Relaxed structures: PbSnCSe

In PbSnCSe at 2 GPa, every Pb atom was replaced by Ge, Sr or Ba. Each began in the structure of PbSnCSe, and the atoms and the lattice relaxed at 2 GPa within its symmetry.

PbSnCSe (R3m), at 2 GPa, relaxed in PBE (our DFT code):
{"group": "R3m", "cell": {"a": 3.873, "c": 24.541}, "sites": [["C", "3a", 0, 0, 0.4855], ["Pb", "3a", 0, 0, 0.8571], ["Se", "3a", 0, 0, 0.006], ["Sn", "3a", 0, 0, 0.4014]]}

PbSnCSe (R3m), at 2 GPa, relaxed in optB88-vdW (SIESTA):
{"group": "R3m", "cell": {"a": 3.92, "c": 24.31}, "sites": [["C", "3a", 0, 0, 0.487], ["Pb", "3a", 0, 0, 0.8592], ["Se", "3a", 0, 0, 0.0033], ["Sn", "3a", 0, 0, 0.4005]]}

GeSnCSe (R3m), at 2 GPa, relaxed in r2SCAN (our DFT code):
{"group": "R3m", "cell": {"a": 3.196, "c": 25.543}, "sites": [["C", "3a", 0, 0, 0.5075], ["Ge", "3a", 0, 0, 0.8646], ["Se", "3a", 0, 0, 0.9593], ["Sn", "3a", 0, 0, 0.4186]]}

GeSnCSe (R3m), at 2 GPa, relaxed in PBE (our DFT code):
{"group": "R3m", "cell": {"a": 3.217, "c": 25.596}, "sites": [["C", "3a", 0, 0, 0.4926], ["Ge", "3a", 0, 0, 0.1355], ["Se", "3a", 0, 0, 0.0396], ["Sn", "3a", 0, 0, 0.5823]]}

GeSnCSe (R3m), at 2 GPa, relaxed in optB88-vdW (SIESTA):
{"group": "R3m", "cell": {"a": 3.246, "c": 25.867}, "sites": [["C", "3a", 0, 0, 0.5074], ["Ge", "3a", 0, 0, 0.8645], ["Se", "3a", 0, 0, 0.961], ["Sn", "3a", 0, 0, 0.4172]]}

SrSnCSe (R3m), at 2 GPa, relaxed in r2SCAN (our DFT code):
{"group": "R3m", "cell": {"a": 4.112, "c": 22.453}, "sites": [["C", "3a", 0, 0, 0.512], ["Se", "3a", 0, 0, 0.9997], ["Sn", "3a", 0, 0, 0.5994], ["Sr", "3a", 0, 0, 0.1389]]}

SrSnCSe (R3m), at 2 GPa, relaxed in PBE (our DFT code):
{"group": "R3m", "cell": {"a": 4.148, "c": 22.505}, "sites": [["C", "3a", 0, 0, 0.4887], ["Se", "3a", 0, 0, 0.0002], ["Sn", "3a", 0, 0, 0.4004], ["Sr", "3a", 0, 0, 0.8607]]}

SrSnCSe (R3m), at 2 GPa, relaxed in optB88-vdW (SIESTA):
{"group": "R3m", "cell": {"a": 4.159, "c": 22.571}, "sites": [["C", "3a", 0, 0, 0.4897], ["Se", "3a", 0, 0, 0.9985], ["Sn", "3a", 0, 0, 0.4006], ["Sr", "3a", 0, 0, 0.8612]]}

BaSnCSe (R3m), at 2 GPa, relaxed in r2SCAN (our DFT code):
{"group": "R3m", "cell": {"a": 4.122, "c": 23.724}, "sites": [["Ba", "3a", 0, 0, 0.8637], ["C", "3a", 0, 0, 0.483], ["Se", "3a", 0, 0, 0.0034], ["Sn", "3a", 0, 0, 0.4]]}

BaSnCSe (R3m), at 2 GPa, relaxed in PBE (our DFT code):
{"group": "R3m", "cell": {"a": 4.181, "c": 23.628}, "sites": [["Ba", "3a", 0, 0, 0.1368], ["C", "3a", 0, 0, 0.516], ["Se", "3a", 0, 0, 0.9967], ["Sn", "3a", 0, 0, 0.6004]]}

BaSnCSe (R3m), at 2 GPa, relaxed in optB88-vdW (SIESTA):
{"group": "R3m", "cell": {"a": 4.19, "c": 23.735}, "sites": [["Ba", "3a", 0, 0, 0.8641], ["C", "3a", 0, 0, 0.4847], ["Se", "3a", 0, 0, 0.0016], ["Sn", "3a", 0, 0, 0.3996]]}
